Computed properties of Mg2NiGaO6 (R3)

Mg2NiGaO6 was derived from Mg2PtGaO6 (R3) by replacing Pt by Ni.

The geometry is from r2SCAN (VASP, 520 eV cutoff) under symmetry constraints. Single-point runs followed with optB86b-vdW (VASP). Values from PBEsol (Quantum ESPRESSO) and the machine-learned potential SevenNet-l3i5 follow a separate relaxation.

Computing times, on virtual CPUs of a shared Intel Xeon server
Method | k-points | One run
r2SCAN (VASP) | 8×8×8 | not given
PBEsol (Quantum ESPRESSO) | 8×8×8 | 2.2 min on 16 CPUs
optB86b-vdW (VASP) | 8×8×8 | not given
SCAN (VASP) | 8×8×8 | not given
SevenNet-l3i5 | n/a | under 1 s on 1 CPU
PBEsol+DMFT (w2dynamics) | 8×8×8 | not given
One run is the wall time to compute the 10-atom cell from scratch, at fixed geometry with those k-points, plus any analysis of its bands, orbitals and charges, which differs between methods. DMFT's k-points and times are for primitive cells, which can have fewer atoms, and one run covers its bands and all the iterations of its loop.

r2SCAN often misses the gap of magnetic compounds like this one. The density of states is a broadened average over interpolated bands, and can be 20% or more from the value at the Fermi level itself. The spins were started parallel, and another order may lie lower. A review of the runs doubts the density of states from PBEsol (Quantum ESPRESSO) and optB86b-vdW (VASP), as the average over energy may be far from the value at the Fermi level itself, and can even change the other way.

Property | r2SCAN | PBEsol | SevenNet-l3i5 | optB86b-vdW
Formation energy (eV/atom) | −1.863 | −1.693 | n/a | n/a
Spin moment per atom (μB) | 0.10 | 0.10 | n/a | 0.11
Volume per atom (Å³) | 9.54 | 9.56 | 9.81 | n/a
Bulk modulus (GPa) | n/a | n/a | 157 | n/a
Density of states at E_F (states/eV per atom) | 0.50 | 0.58 | n/a | 0.57

It has no band gap in r2SCAN, and the states at the Fermi level are mainly O p. Dynamical mean-field theory (PBEsol+DMFT in w2dynamics; U = 8.9 eV and J = 0.93 eV on Ni d; a static U of 8 eV on O p) describes the paramagnet at 600 K. Such results depend on U and J, and some true Mott insulators stay metals. The paramagnet is a Fermi liquid. It has a mass enhancement of 1.1 and no large unscreened d moment.

At 0 K, SevenNet-l3i5 finds no imaginary vibration in a supercell of 80 atoms.

The crystal is trigonal, R3 (No. 146, hexagonal axes), with a = 5.019 Å, c = 13.121 Å. Its sites are O 9b (0.3152, 0.3621, 0.2743), 9b (0.3298, 0.0402, 0.1050); Mg 3a (0, 0, 0.9977), 3a (0, 0, 0.4931); Ga 3a (0, 0, 0.2099); Ni 3a (0, 0, 0.6984).